Computed properties of ZnMgSe2 (P1)

ZnMgSe2 was derived from PbCdSe2 (Pmc21; itself made from CdSe by substitution) by replacing Cd by Mg, then replacing Pb by Zn, then rearranging the Mg and Zn atoms into a pattern of space group P1.

How was it computed?
We optimised the atoms and lattice with plane-wave HSE06 in VASP. We then ran G0W0@r2SCAN (VASP) on the result. For comparison we relaxed it with r2SCAN (VASP).

Computing times, on virtual CPUs of a shared Intel Xeon server
Method | k-points | One run
HSE06 (VASP) | 2×2×2 | 6.2 min on 8 CPUs
r2SCAN (VASP) | 4×4×4 | 3.1 min on 12 CPUs
r2SCAN0 (VASP) | 2×2×2 | 3.3 min on 12 CPUs
G0W0@r2SCAN (VASP) | 2×2×2 | 23 min on 16 CPUs
One run is the wall time to compute the 16-atom cell from scratch, at fixed geometry with those k-points, plus any analysis of its bands, orbitals and charges, which differs between methods. Semilocal runs correct the energies, forces and stresses of HSE06 (VASP) for a coarse k-mesh, and a single run's time leaves them out.

The G0W0@r2SCAN gap is rough, as its basis and k-mesh aren't fully converged. The HSE06 k-mesh is coarse, which can put its gap about 0.05 eV off.

Where are the atoms?
The crystal is triclinic (P1). Its primitive cell in extended XYZ format, in Å:
16
Lattice="-4.1149 -0.0002 -6.7188 4.1234 -0.0005 -6.724 4.1194 -7.1363 -0.003" pbc="T T T"
Se 4.138 -4.811 -10.904
Se 4.11 -4.756 -4.111
Se 6.171 -6 -7.577
Se 2.076 -5.95 -7.645
Se 2.107 -1.167 -4.224
Se 2.022 -1.158 -10.889
Se 4.076 -2.362 -7.53
Se 0.05 -2.344 -7.584
Mg 4.111 -4.768 -6.693
Mg 0.017 -4.77 -6.759
Mg 0 -2.377 -3.36
Mg -2.06 -1.175 -6.729
Zn 0.012 -2.359 -10.074
Zn 2.051 -5.963 -3.328
Zn 2.078 -5.954 -10.116
Zn 2.068 -1.183 -6.719

What does the calculation predict?
Method | Band gap (eV) | Formation energy (eV/atom) | Volume per atom (Å³) | Harmonic-mean electron mass (m_e)
HSE06 | 2.86 | −1.132 | 24.70 | n/a
G0W0@r2SCAN | 3.29 | n/a | n/a | n/a
r2SCAN | 2.40 | −1.143 | 24.46 | 0.171

In HSE06 the gap is direct in this ordered cell; the valence edge is mainly Se p; the conduction edge is mainly Zn s and Se s.

What is known of its stability?
At 0 K, the machine-learned potential PET-OMAD-S finds no imaginary vibration at the zone centre.